Relaxed structures: Ge4SSe2Te

In Ge4SSe2Te, every Ge atom was replaced by Cd, Sn or Pb. Each began in the structure of Ge4SSe2Te, and the atoms and the lattice relaxed within its symmetry.

Ge4SSe2Te (R3m), relaxed in PBEsol (our DFT code) (doubtful: it relaxed to a cell whose proportions differ from the given one's by over 8%):
{"group": "R3m", "cell": {"a": 3.947, "c": 39.53}, "sites": [["Ge", "3a", 0, 0, 0.0008], ["Ge", "3a", 0, 0, 0.2515], ["Ge", "3a", 0, 0, 0.5094], ["Ge", "3a", 0, 0, 0.75], ["S", "3a", 0, 0, 0.8739], ["Se", "3a", 0, 0, 0.3696], ["Se", "3a", 0, 0, 0.6202], ["Te", "3a", 0, 0, 0.1246]]}

Ge4SSe2Te (R3m), relaxed in LDA (VASP) (doubtful: it relaxed to a cell whose proportions differ from the given one's by over 8%):
{"group": "R3m", "cell": {"a": 3.931, "c": 39.045}, "sites": [["Ge", "3a", 0, 0, 0.2506], ["Ge", "3a", 0, 0, 0.4909], ["Ge", "3a", 0, 0, 0.7489], ["Ge", "3a", 0, 0, 0.9997], ["S", "3a", 0, 0, 0.1255], ["Se", "3a", 0, 0, 0.3793], ["Se", "3a", 0, 0, 0.6301], ["Te", "3a", 0, 0, 0.875]]}

Ge4SSe2Te (R3m), relaxed in r2SCAN-L (VASP) (doubtful: the result may have an error that comes from the set-up or the analysis):
{"group": "R3m", "cell": {"a": 3.945, "c": 43.624}, "sites": [["Ge", "3a", 0, 0, 0.2469], ["Ge", "3a", 0, 0, 0.4891], ["Ge", "3a", 0, 0, 0.7455], ["Ge", "3a", 0, 0, 0.9969], ["S", "3a", 0, 0, 0.1292], ["Se", "3a", 0, 0, 0.3816], ["Se", "3a", 0, 0, 0.633], ["Te", "3a", 0, 0, 0.8777]]}

Ge4SSe2Te (R3m), relaxed in r2SCAN+rVV10+SOC (our DFT code) (doubtful: the result may have an error that comes from the set-up or the analysis):
{"group": "R3m", "cell": {"a": 3.945, "c": 41.525}, "sites": [["Ge", "3a", 0, 0, 0.2476], ["Ge", "3a", 0, 0, 0.4897], ["Ge", "3a", 0, 0, 0.7468], ["Ge", "3a", 0, 0, 0.9974], ["S", "3a", 0, 0, 0.1284], ["Se", "3a", 0, 0, 0.3814], ["Se", "3a", 0, 0, 0.632], ["Te", "3a", 0, 0, 0.8766]]}

Ge4SSe2Te (R3m), relaxed in PBE0 (our DFT code) (doubtful: the result may have an error that comes from the set-up or the analysis):
{"group": "R3m", "cell": {"a": 3.945, "c": 42.623}, "sites": [["Ge", "3a", 0, 0, 0.0032], ["Ge", "3a", 0, 0, 0.2537], ["Ge", "3a", 0, 0, 0.5105], ["Ge", "3a", 0, 0, 0.7531], ["S", "3a", 0, 0, 0.8708], ["Se", "3a", 0, 0, 0.3676], ["Se", "3a", 0, 0, 0.6182], ["Te", "3a", 0, 0, 0.1229]]}

Ge4SSe2Te (R3m), relaxed in HSE06 (our DFT code) (doubtful: the result may have an error that comes from the set-up or the analysis):
{"group": "R3m", "cell": {"a": 3.952, "c": 42.112}, "sites": [["Ge", "3a", 0, 0, 0.0029], ["Ge", "3a", 0, 0, 0.2535], ["Ge", "3a", 0, 0, 0.5104], ["Ge", "3a", 0, 0, 0.7526], ["S", "3a", 0, 0, 0.8711], ["Se", "3a", 0, 0, 0.3678], ["Se", "3a", 0, 0, 0.6185], ["Te", "3a", 0, 0, 0.1231]]}

Sn4SSe2Te (R3m), relaxed in HSE06 (our DFT code) (doubtful: the result may have an error that comes from the set-up or the analysis):
{"group": "R3m", "cell": {"a": 4.263, "c": 42.967}, "sites": [["S", "3a", 0, 0, 0.8811], ["Se", "3a", 0, 0, 0.3758], ["Se", "3a", 0, 0, 0.6266], ["Sn", "3a", 0, 0, 0.2458], ["Sn", "3a", 0, 0, 0.5031], ["Sn", "3a", 0, 0, 0.744], ["Sn", "3a", 0, 0, 0.995], ["Te", "3a", 0, 0, 0.1287]]}

Sn4SSe2Te (R3m), relaxed in LDA (CP2K) (doubtful: the result may have an error that comes from the set-up or the analysis):
{"group": "R3m", "cell": {"a": 4.204, "c": 40.97}, "sites": [["S", "3a", 0, 0, 0.122], ["Se", "3a", 0, 0, 0.3764], ["Se", "3a", 0, 0, 0.6273], ["Sn", "3a", 0, 0, 0.0026], ["Sn", "3a", 0, 0, 0.2537], ["Sn", "3a", 0, 0, 0.4935], ["Sn", "3a", 0, 0, 0.7515], ["Te", "3a", 0, 0, 0.873]]}

Pb4SSe2Te (R3m), relaxed in r2SCAN-L (VASP) (doubtful: the result may have an error that comes from the set-up or the analysis):
{"group": "R3m", "cell": {"a": 4.405, "c": 43.115}, "sites": [["Pb", "3a", 0, 0, 0.2488], ["Pb", "3a", 0, 0, 0.5063], ["Pb", "3a", 0, 0, 0.7467], ["Pb", "3a", 0, 0, 0.9979], ["S", "3a", 0, 0, 0.8776], ["Se", "3a", 0, 0, 0.3726], ["Se", "3a", 0, 0, 0.6235], ["Te", "3a", 0, 0, 0.1266]]}

Pb4SSe2Te (R3m), relaxed in r2SCAN+rVV10+SOC (our DFT code) (doubtful: the result may have an error that comes from the set-up or the analysis):
{"group": "R3m", "cell": {"a": 4.359, "c": 42.728}, "sites": [["Pb", "3a", 0, 0, 0.248], ["Pb", "3a", 0, 0, 0.5054], ["Pb", "3a", 0, 0, 0.7458], ["Pb", "3a", 0, 0, 0.997], ["S", "3a", 0, 0, 0.8787], ["Se", "3a", 0, 0, 0.3734], ["Se", "3a", 0, 0, 0.6244], ["Te", "3a", 0, 0, 0.1273]]}

Sn4SSe2Te (R3m), held on the lattice of Ge4SSe2Te, relaxed in PBEsol (our DFT code) (doubtful: it relaxed to a cell whose proportions differ from the given one's by over 8%):
{"group": "R3m", "cell": {"a": 3.946, "c": 39.603}, "sites": [["S", "3a", 0, 0, 0.1221], ["Se", "3a", 0, 0, 0.3772], ["Se", "3a", 0, 0, 0.6279], ["Sn", "3a", 0, 0, 0.0026], ["Sn", "3a", 0, 0, 0.2532], ["Sn", "3a", 0, 0, 0.4925], ["Sn", "3a", 0, 0, 0.7516], ["Te", "3a", 0, 0, 0.8727]]}

Sn4SSe2Te (R3m), held on the lattice of Ge4SSe2Te, relaxed in HSE06 (our DFT code) (doubtful: the result may have an error that comes from the set-up or the analysis):
{"group": "R3m", "cell": {"a": 3.953, "c": 42.084}, "sites": [["S", "3a", 0, 0, 0.8775], ["Se", "3a", 0, 0, 0.3724], ["Se", "3a", 0, 0, 0.6231], ["Sn", "3a", 0, 0, 0.2488], ["Sn", "3a", 0, 0, 0.5064], ["Sn", "3a", 0, 0, 0.7471], ["Sn", "3a", 0, 0, 0.9978], ["Te", "3a", 0, 0, 0.1269]]}

Sn4SSe2Te (R3m), held on the lattice of Ge4SSe2Te, relaxed in LDA (CP2K) (doubtful: the result may have an error that comes from the set-up or the analysis):
{"group": "R3m", "cell": {"a": 3.916, "c": 39.543}, "sites": [["S", "3a", 0, 0, 0.1222], ["Se", "3a", 0, 0, 0.3771], ["Se", "3a", 0, 0, 0.6279], ["Sn", "3a", 0, 0, 0.0025], ["Sn", "3a", 0, 0, 0.2532], ["Sn", "3a", 0, 0, 0.4929], ["Sn", "3a", 0, 0, 0.7514], ["Te", "3a", 0, 0, 0.8728]]}
